Mg6Zn2BN (P4/mmm)

Mg6Zn2BN was built from Mn6Zn2BN (P4/mmm; itself made from Mn3ZnC by substitution) by replacing Mn by Mg.

The DFT code relaxed the cell in PBE, with the DFT code's soft PAW datasets, plane waves to 420 eV, Gaussian smearing of 0.1 eV. A copy was also relaxed with the machine-learned potential MACE-MPA-0.

Computing times, on virtual CPUs of a shared Intel Xeon (Granite Rapids) server
Method | k-points | One run
PBE | 7×7×4 | 34 s on 1 CPU
r2SCAN | 7×7×4 | 43 s on 1 CPU
HSE06 | 4×4×2 | 3.3 min on 1 CPU
MACE-MPA-0 | n/a | under 1 s on 1 CPU
One run is the wall time to compute the 10-atom cell from scratch, at fixed geometry with those k-points, plus any analysis of its bands, orbitals and charges, which differs between methods.

The density of states is a broadened average over interpolated bands, and can be 20% or more from the value at the Fermi level itself.

The crystal is tetragonal (P4/mmm). Its primitive cell in fractional coordinates:
a, b, c = 4.447, 4.447, 8.818 Å; α, β, γ = 90°, 90°, 90°
B 0.5 0.5 0
N 0.5 0.5 0.5
Mg 0.5 0.5 0.7399
Mg 0.5 0 0
Mg 0 0.5 0
Mg 0.5 0.5 0.2601
Mg 0.5 0 0.5
Mg 0 0.5 0.5
Zn 0 0 0.7399
Zn 0 0 0.2601

Method | Formation energy (eV/atom) | Volume per atom (Å³) | Bulk modulus (GPa) | Density of states at E_F (states/eV per atom)
PBE | −0.017 | 17.44 | n/a | 0.42
MACE-MPA-0 | −0.042 | 16.74 | 55 | n/a

It has no band gap in PBE, and the states at the Fermi level are mainly Mg s and B p.

At 0 K, MACE-MPA-0 finds it unstable, with imaginary vibration in a supercell of 40 atoms (down to 29i cm⁻¹).